RuSeTe (P21/c)

The starting structure is a calculated one from the Alexandria database (agm003606623).

HSE06: hybrid DFT (our DFT code), gave the structure
r2SCAN: meta-GGA DFT (our DFT code), relaxed for itself
HISS+SOC: hybrid DFT (our DFT code), at the HSE06 geometry
LAK: meta-GGA DFT (VASP), at the HSE06 geometry

Computing times, on virtual CPUs of a shared AMD EPYC server
Method | k-points | One run
HSE06 (our DFT code) | 4×4×4 | 88 s on 4 CPUs
HSE06 (VASP) | 3×3×3 | not given
r2SCAN (our DFT code) | 4×4×4 | 1.8 min on 1 CPU
LAK (VASP) | 4×4×4 | not given
MGGAC (VASP) | 4×4×4 | not given
HISS+SOC (our DFT code) | 3×3×3 | 7.1 min on 6 CPUs
One run is the wall time to compute the 12-atom cell from scratch, at fixed geometry with those k-points, plus any analysis of its bands, orbitals and charges, which differs between methods. Semilocal runs correct the energies, forces and stresses of HSE06 (VASP) and HISS+SOC (our DFT code) for a coarse k-mesh, and a single run's time leaves them out.

HISS is a doubly range-separated hybrid on PBE, with exact exchange only at middle range.

Band gap (eV): HSE06 gives 1.37, r2SCAN gives 0.73, HISS+SOC gives 1.63, LAK gives 1.04
Formation energy (eV/atom): HSE06 gives −0.587, r2SCAN gives −0.440
Volume per atom (Å³): HSE06 gives 20.29, r2SCAN gives 20.73
Harmonic-mean electron mass (m_e): r2SCAN gives 0.802, HISS+SOC gives 0.518
Harmonic-mean hole mass (m_e): r2SCAN gives 0.54, HISS+SOC gives 0.42

In HSE06 the gap is indirect. The machine-learned potential SevenNet-l3i5 has no result, as it relaxes the parent to another structure.

At 0 K, PBEsol in our DFT code finds no imaginary vibration at the zone centre.

The crystal is monoclinic (P21/c). Its primitive cell in extended XYZ format, in Å:
12
Lattice="6.3802 0 0.0156 0 6.1782 0 -1.655 0 6.1717" pbc="T T T"
Se 0.312 3.874 2.201
Se 4.413 2.305 3.986
Se 5.241 0.785 0.9
Se -0.516 5.394 5.287
Ru 0.304 3.131 4.607
Ru 4.422 3.047 1.581
Ru 3.594 0.042 4.667
Ru 1.131 6.136 1.521
Te 1.178 0.783 3.986
Te 3.547 5.395 2.201
Te 2.719 3.872 5.287
Te 2.006 2.306 0.901